K4SiGeP4 (I222)

K4SiGeP4 was derived from K2SiAs2 (Ibam) by replacing 50% of the Si by Ge in an ordered pattern, then replacing As by P.

How was it computed?
The geometry is from HSE06 (our DFT code, 420 eV cutoff) under symmetry constraints. Values from r2SCAN (our DFT code), the machine-learned potential SevenNet-0 and SCAN+rVV10 (VASP) follow a separate relaxation.

Computing times, on virtual CPUs of a shared AMD EPYC server
Method | k-points | One run
HSE06 (our DFT code) | 5×5×5 | 94 s on 4 CPUs
HSE06 (VASP) | 3×3×3 | not given
r2SCAN (our DFT code) | 5×5×5 | 92 s on 1 CPU
SCAN+rVV10 (VASP) | 5×5×5 | not given
ωB97X (VASP) | 3×3×3 | not given
SevenNet-0 | n/a | under 1 s on 1 CPU
One run is the wall time to compute the 10-atom cell from scratch, at fixed geometry with those k-points, plus any analysis of its bands, orbitals and charges, which differs between methods. Semilocal runs correct the energies, forces and stresses of HSE06 (VASP) for a coarse k-mesh, and a single run's time leaves them out.

The formation energy's elemental references include orthorhombic P. SCAN+rVV10 is the meta-GGA SCAN with nonlocal correlation for dispersion forces. SCAN+rVV10 typically makes a semiconductor's gap 0.8 eV too narrow.

Where are the atoms?
data_K4SiGeP4
_symmetry_space_group_name_H-M 'I222'
_symmetry_Int_Tables_number 23
_cell_length_a 6.23
_cell_length_b 6.904
_cell_length_c 12.998
_cell_angle_alpha 90
_cell_angle_beta 90
_cell_angle_gamma 90
loop_
_atom_site_label
_atom_site_fract_x
_atom_site_fract_y
_atom_site_fract_z
Ge1 0.5 0 0
Si1 0 0 0
K1 0.2486 0.1617 0.3543
P1 0.2418 0.1662 0.0971

What does the calculation predict?
Property | HSE06 | r2SCAN | SevenNet-0 | SCAN+rVV10
Band gap (eV) | 1.83 | 1.33 | n/a | 1.29
Formation energy (eV/atom) | −0.489 | −0.553 | −0.467 | −0.539
Volume per atom (Å³) | 27.96 | 27.80 | 27.96 | 27.22
Bulk modulus (GPa) | n/a | n/a | 24 | n/a
Harmonic-mean electron mass (m_e) | n/a | 1.006 | n/a | 0.999
Harmonic-mean hole mass (m_e) | n/a | 1.06 | n/a | 1.03

In HSE06 the gap is indirect. ωB97X typically makes a semiconductor's gap 4.2 eV too wide. The hybrid ωB97X in the program VASP disagrees on the band gap, giving 6.26 eV.

What is known of its stability?
At 0 K, PBEsol in our DFT code finds no imaginary vibration at the zone centre.